Relaxed structures: H2Ti6O13

One point defect at a time was put into H2Ti6O13: H vacancy; O vacancy (site 6 of 7); Ti vacancy (site 3 of 3). The perfect cell has 42 atoms. Its lattice was held, and the atoms relaxed.

H2Ti6O13 (C2/m), relaxed in HSE06:
{"group": "C2/m", "cell": {"a": 14.76, "b": 3.724, "c": 9.274, "beta": 97.56}, "sites": [["H", "4i", 0.0006, 0, 0.3136], ["O", "2a", 0, 0, 0], ["O", "4i", 0.0648, 0, 0.3007], ["O", "4i", 0.1262, 0, 0.6174], ["O", "4i", 0.1433, 0.5, 0.124], ["O", "4i", 0.1698, 0, 0.9221], ["O", "4i", 0.2032, 0.5, 0.4346], ["O", "4i", 0.2366, 0, 0.2489], ["Ti", "4i", 0.1145, 0, 0.0905], ["Ti", "4i", 0.1664, 0, 0.448], ["Ti", "4i", 0.229, 0, 0.7724]]}

H2Ti6O13 (C2/m), relaxed in PBEsol:
{"group": "C2/m", "cell": {"a": 14.522, "b": 3.733, "c": 9.248, "beta": 96.45}, "sites": [["H", "4i", 0.006, 0, 0.6775], ["O", "2a", 0, 0, 0], ["O", "4i", 0.0608, 0, 0.3066], ["O", "4i", 0.1226, 0, 0.6219], ["O", "4i", 0.1413, 0.5, 0.1294], ["O", "4i", 0.1722, 0, 0.9275], ["O", "4i", 0.2024, 0.5, 0.4361], ["O", "4i", 0.2368, 0, 0.2525], ["Ti", "4i", 0.1139, 0, 0.0961], ["Ti", "4i", 0.1646, 0, 0.4485], ["Ti", "4i", 0.229, 0, 0.7708]]}

A neutral H vacancy in H2Ti6O13 (C2/m), 42-atom cell, spin-polarized, relaxed in HSE06:
41
Lattice="0 -7.4475 0 7.3801 -1.8619 0.0048 -1.2256 3.7237 9.1931" pbc="T T T"
O 0.015 -0.078 0
O 0.011 -3.621 0.07
O 4.775 -5.703 0.652
O 4.806 -1.758 0.709
Ti 1.592 -7.467 0.847
Ti 1.625 -3.708 0.845
O 1.986 -5.596 1.129
O 1.993 -1.856 1.167
Ti 3.765 -5.607 2.045
Ti 3.781 -1.855 2.165
O 3.227 -3.728 2.268
O 3.211 -0.003 2.299
O 0.601 -3.747 2.754
O 0.593 0.011 2.751
H -0.363 -3.741 2.866
H -0.367 0.009 2.903
O 5.059 -5.578 3.523
O 5.041 -1.883 3.549
O 2.484 -5.585 3.989
O 2.457 -1.872 3.972
Ti 1.923 -3.723 4.083
Ti 1.927 -0.009 4.087
Ti 4.229 -5.591 5.066
O 3.64 -3.737 5.228
Ti 4.266 -1.88 5.2
O 3.71 0.001 5.228
O 1.049 -3.74 5.634
O 1.129 0.032 5.637
H 6.478 -5.469 6.36
O 5.518 -5.496 6.488
O 5.417 -2.003 6.55
O 2.952 -5.572 6.932
O 2.852 -1.866 6.878
Ti 2.313 -3.722 7.019
Ti 2.359 0.002 7.052
O 4.213 -3.703 8.098
O 4.173 0 8.065
Ti 4.7 -1.77 8.289
Ti 4.582 1.766 8.391
O 1.367 -3.742 8.464
O 1.364 0.015 8.474

A neutral H vacancy in H2Ti6O13 (C2/m), 42-atom cell, spin-polarized, relaxed in PBEsol:
41
Lattice="0 -7.4663 0 7.2607 -1.8666 0.0686 -1.126 3.7331 9.1792" pbc="T T T"
O 7.238 -5.593 0.131
O 4.676 -5.606 0.671
O 4.681 -1.863 0.705
Ti 1.54 -7.485 0.905
Ti 1.553 -3.714 0.916
O 1.938 -5.603 1.188
O 1.9 -1.863 1.228
Ti 3.714 -5.601 2.122
Ti 3.717 -1.866 2.193
O 3.181 -3.733 2.326
O 3.19 -0.001 2.327
O 0.557 -3.762 2.82
O 0.551 0.03 2.804
H 6.829 -5.624 3.029
H 6.826 -1.841 3.04
O 5.08 -5.593 3.522
O 5.062 -1.873 3.525
O 2.48 -5.596 4.013
O 2.447 -1.87 4.01
Ti 1.906 -3.732 4.139
Ti 1.911 -0.001 4.121
Ti 4.252 -5.601 5.099
O 3.682 -3.737 5.233
Ti 4.273 -1.865 5.175
O 3.713 0.003 5.224
O 1.067 -3.757 5.706
O 1.132 0.031 5.691
H -0.691 -3.737 6.241
O 5.583 -5.594 6.453
O 5.458 -1.881 6.515
O 2.979 -5.599 6.899
O 2.882 -1.866 6.899
Ti 2.423 -3.734 7.089
Ti 2.412 0.001 7.078
O 4.202 -3.731 8.057
O 4.2 -0.001 8.057
Ti 4.665 -1.861 8.244
Ti 4.577 1.863 8.354
O 1.431 -3.759 8.528
O 1.416 0.024 8.529
O 6.132 1.862 9.246

A neutral H vacancy in H2Ti6O13 (C2/m), 42-atom cell, spin-polarized, relaxed in r2SCAN:
41
Lattice="0 -7.4622 0 7.3673 -1.8655 0.0113 -1.2155 3.7311 9.2328" pbc="T T T"
O 0.002 -3.635 0.076
O 4.754 -5.704 0.653
O 4.79 -1.762 0.702
Ti 1.587 -7.478 0.861
Ti 1.615 -3.716 0.862
O 1.97 -5.606 1.152
O 1.981 -1.86 1.186
Ti 3.76 -5.613 2.077
Ti 3.777 -1.859 2.179
O 3.227 -3.734 2.293
O 3.213 -0.003 2.32
O 0.583 -3.751 2.776
O 0.574 0.007 2.77
H 6.982 -5.611 2.9
H 6.978 -1.858 2.936
O 5.074 -5.588 3.535
O 5.059 -1.886 3.561
O 2.481 -5.598 4.005
O 2.456 -1.874 3.995
Ti 1.91 -3.731 4.109
Ti 1.914 -0.009 4.106
Ti 4.24 -5.603 5.095
O 3.647 -3.745 5.247
Ti 4.272 -1.885 5.216
O 3.72 -0.002 5.251
O 1.04 -3.749 5.673
O 1.116 0.036 5.669
H 6.507 -5.482 6.377
O 5.542 -5.513 6.506
O 5.432 -2.03 6.581
O 2.956 -5.586 6.945
O 2.851 -1.866 6.901
Ti 2.333 -3.727 7.059
Ti 2.361 0.002 7.084
O 4.207 -3.708 8.116
O 4.183 0.001 8.09
Ti 4.684 -1.789 8.329
Ti 4.58 1.787 8.409
O 1.386 -3.75 8.519
O 1.375 0.016 8.527
O -1.2 3.665 9.223

A neutral O vacancy (site 6 of 7) in H2Ti6O13 (C2/m), 42-atom cell, relaxed in HSE06:
41
Lattice="0 -7.4475 0 7.3801 -1.8619 0.0048 -1.2256 3.7237 9.1931" pbc="T T T"
O 7.365 -5.583 0.036
O 4.763 -5.6 0.705
O 4.796 -1.848 0.718
Ti 1.592 -7.447 0.83
Ti 1.568 -3.723 0.867
O 1.962 -5.583 1.149
O 1.968 -1.864 1.15
Ti 3.729 -5.598 2.1
Ti 3.738 -1.849 2.096
O 3.204 -3.722 2.319
O 3.163 -0.001 2.266
O 0.566 0.002 2.696
O 0.597 -3.727 2.791
H 6.985 -1.819 2.818
H -0.364 -3.765 2.919
O 5.034 -5.686 3.52
O 5.029 -1.757 3.526
O 2.474 -5.614 4.028
O 2.469 -1.833 4.036
Ti 1.935 -3.723 4.137
Ti 1.868 0 4.098
Ti 4.215 -5.599 5.081
Ti 4.213 -1.848 5.087
O 3.687 -3.724 5.195
O 1.114 -3.735 5.684
O 1.164 0.011 5.698
H 6.514 -5.701 6.302
H 6.511 -1.747 6.318
O 5.552 -5.706 6.421
O 5.55 -1.746 6.436
O 2.99 -5.61 6.875
O 2.982 -1.838 6.875
Ti 2.453 -3.725 7.09
Ti 2.419 0 7.151
O 4.221 -3.724 8.018
O 4.171 -0.001 8.087
Ti 4.586 -1.858 8.37
Ti 4.593 1.857 8.357
O 1.415 -3.727 8.475
O 1.333 0.003 8.502
O -1.201 -3.723 9.149

A neutral O vacancy (site 6 of 7) in H2Ti6O13 (C2/m), 42-atom cell, relaxed in PBEsol:
41
Lattice="0 -7.4663 0 7.2607 -1.8666 0.0686 -1.126 3.7331 9.1792" pbc="T T T"
O 7.243 -5.601 0.104
O 4.66 -5.612 0.696
O 4.694 -1.855 0.709
Ti 1.557 -7.466 0.893
Ti 1.534 -3.733 0.933
O 1.906 -5.597 1.215
O 1.91 -1.868 1.217
Ti 3.684 -5.613 2.144
Ti 3.691 -1.853 2.138
O 3.133 -0.001 2.328
O 3.174 -3.732 2.378
O 0.509 0.006 2.751
O 0.548 -3.74 2.853
H 6.785 -1.813 2.967
H 6.821 -5.65 3.062
O 5.044 -5.707 3.522
O 5.038 -1.753 3.528
O 2.46 -5.631 4.059
O 2.453 -1.835 4.067
Ti 1.834 0 4.115
Ti 1.919 -3.733 4.155
Ti 4.225 -5.597 5.109
Ti 4.222 -1.869 5.115
O 3.694 -3.733 5.21
O 1.091 -3.748 5.732
O 1.136 0.013 5.74
H -0.687 -3.834 6.213
H -0.693 0.101 6.228
O 5.586 -5.712 6.413
O 5.584 -1.758 6.428
O 3.004 -5.626 6.864
O 2.996 -1.841 6.864
Ti 2.474 -3.735 7.093
Ti 2.448 0 7.158
O 4.257 -3.733 8.004
O 4.21 -0.001 8.066
Ti 4.605 1.864 8.342
Ti 4.597 -1.865 8.355
O 1.487 -3.735 8.529
O 1.411 0.002 8.559
O -1.101 -3.731 9.135

A neutral O vacancy (site 6 of 7) in H2Ti6O13 (C2/m), 42-atom cell, relaxed in r2SCAN:
41
Lattice="0 -7.4622 0 7.3673 -1.8655 0.0113 -1.2155 3.7311 9.2328" pbc="T T T"
O 7.349 -5.595 0.048
O 4.744 -5.614 0.698
O 4.781 -1.85 0.713
Ti 1.59 -7.462 0.843
Ti 1.564 -3.731 0.885
O 1.952 -5.593 1.169
O 1.958 -1.868 1.171
Ti 3.73 -5.61 2.123
Ti 3.739 -1.852 2.118
O 3.206 -3.729 2.348
O 3.163 -0.001 2.295
O 0.542 0.003 2.711
O 0.579 -3.734 2.813
H 6.944 -1.82 2.844
H -0.386 -3.776 2.944
O 5.051 -5.701 3.532
O 5.045 -1.755 3.54
O 2.472 -5.627 4.047
O 2.466 -1.834 4.055
Ti 1.849 0 4.11
Ti 1.929 -3.73 4.152
Ti 4.229 -5.602 5.111
Ti 4.227 -1.859 5.119
O 3.693 -3.731 5.221
O 1.099 -3.744 5.716
O 1.146 0.012 5.727
H -0.83 -3.849 6.321
H -0.833 0.115 6.336
O 5.571 -5.72 6.45
O 5.569 -1.748 6.466
O 2.988 -5.623 6.89
O 2.98 -1.84 6.89
Ti 2.449 -3.733 7.111
Ti 2.413 0 7.177
O 4.228 -3.731 8.042
O 4.175 -0.001 8.114
Ti 4.582 -1.863 8.401
Ti 4.591 1.862 8.388
O 1.426 -3.735 8.525
O 1.34 0.004 8.552
O -1.191 -3.731 9.188

A neutral Ti vacancy (site 3 of 3) in H2Ti6O13 (C2/m), 42-atom cell, spin-polarized, relaxed in HSE06:
41
Lattice="0 -7.4475 0 7.3801 -1.8619 0.0048 -1.2256 3.7237 9.1931" pbc="T T T"
O 4.922 -5.678 0.706
O 4.823 -1.825 0.732
Ti 1.596 -7.387 0.833
O 2.118 -5.535 1.072
O 1.986 -1.917 1.117
Ti 1.648 -3.703 1.187
Ti 3.875 -5.636 2.093
Ti 3.81 -1.822 2.15
O 3.23 -3.731 2.303
O 3.231 0.005 2.304
O 0.67 0.022 2.674
O 0.548 -3.759 2.776
H -0.286 0.019 2.826
H 6.962 -5.602 2.927
O 5.03 -1.882 3.538
O 5.053 -5.565 3.565
O 2.429 -5.583 4.032
O 2.393 -1.874 4.002
Ti 1.928 -3.734 4.227
Ti 1.892 -0.001 4.17
O 3.669 0.003 5.126
Ti 4.195 -5.643 5.169
O 3.619 -3.725 5.205
Ti 4.205 -1.834 5.158
O 0.667 0.007 5.389
O 1.044 -3.778 5.728
H -0.186 -0.016 5.863
H -0.82 -3.693 6.281
O 5.602 -5.527 6.443
O 5.417 -1.895 6.47
O 3.172 -5.488 6.976
O 2.911 -1.917 6.951
Ti 2.4 -3.796 7.096
Ti 4.333 -1.701 8.051
O 4.248 -3.671 8.212
O 4.656 0.018 8.314
O 0.017 -0.03 8.431
Ti 4.609 1.77 8.362
O 1.448 -3.818 8.535
O -1.099 -0.145 9.075
O -1.139 -3.503 9.185

A neutral Ti vacancy (site 3 of 3) in H2Ti6O13 (C2/m), 42-atom cell, spin-polarized, relaxed in PBEsol:
41
Lattice="0 -7.4663 0 7.2607 -1.8666 0.0686 -1.126 3.7331 9.1792" pbc="T T T"
O 4.853 -5.657 0.723
O 4.722 -1.876 0.732
Ti 1.561 -7.397 0.897
O 2.064 -5.55 1.129
Ti 1.594 -3.708 1.245
O 1.923 -1.909 1.179
Ti 3.83 -5.637 2.155
Ti 3.758 -1.832 2.191
O 3.219 0.01 2.327
O 3.195 -3.739 2.352
O 0.629 0.023 2.729
O 0.499 -3.764 2.837
H -0.347 0.011 2.909
H 6.762 -5.606 3.086
O 5.05 -1.89 3.536
O 5.093 -5.569 3.561
O 2.447 -5.597 4.033
O 2.399 -1.877 4.023
Ti 1.921 -3.745 4.244
Ti 1.882 0.002 4.201
O 3.7 0.001 5.128
Ti 4.217 -5.659 5.196
O 3.639 -3.736 5.212
Ti 4.214 -1.841 5.168
O 0.671 0.016 5.433
O 1.042 -3.785 5.762
H -0.23 -0.015 5.898
H -0.636 -3.715 6.213
O 5.638 -5.549 6.44
O 5.467 -1.91 6.471
O 3.176 -5.534 6.94
O 2.932 -1.901 6.924
Ti 2.468 -3.785 7.118
Ti 4.355 -1.738 8.061
O 4.196 -3.699 8.179
O 4.67 0.014 8.284
Ti 4.616 1.8 8.344
O 0.128 -0.03 8.468
O 1.491 -3.83 8.565
O -1.03 -0.175 9.075
O -1.053 -3.483 9.171

A neutral Ti vacancy (site 3 of 3) in H2Ti6O13 (C2/m), 42-atom cell, spin-polarized, relaxed in r2SCAN:
41
Lattice="0 -7.4622 0 7.3673 -1.8655 0.0113 -1.2155 3.7311 9.2328" pbc="T T T"
O 0.054 -7.195 0.026
O 4.941 -5.695 0.71
O 4.788 -1.883 0.738
Ti 1.586 -7.395 0.856
O 2.124 -5.548 1.074
O 1.954 -1.914 1.137
Ti 1.632 -3.71 1.197
Ti 3.881 -5.646 2.111
Ti 3.799 -1.833 2.181
O 3.222 -3.741 2.326
O 3.235 0.009 2.315
O 0.657 0.032 2.706
O 0.531 -3.775 2.792
H -0.302 0.03 2.864
H 6.928 -5.617 2.958
O 5.055 -1.88 3.549
O 5.082 -5.569 3.572
O 2.44 -5.592 4.039
O 2.4 -1.871 4.012
Ti 1.931 -3.743 4.237
Ti 1.894 0.007 4.198
Ti 4.228 -5.644 5.197
O 3.633 -3.727 5.218
Ti 4.222 -1.835 5.18
O 3.689 0.011 5.152
O 0.676 0.017 5.44
O 1.032 -3.781 5.745
H -0.188 -0.011 5.906
H -0.776 -3.713 6.3
O 5.629 -5.542 6.471
O 5.446 -1.903 6.492
O 3.177 -5.487 6.989
O 2.91 -1.907 6.967
Ti 2.388 -3.774 7.135
Ti 4.353 -1.73 8.08
O 4.167 -3.704 8.236
O 4.662 0.011 8.327
Ti 4.604 1.788 8.415
O 0.035 -0.032 8.467
O 1.393 -3.835 8.56
O -1.1 -0.202 9.106
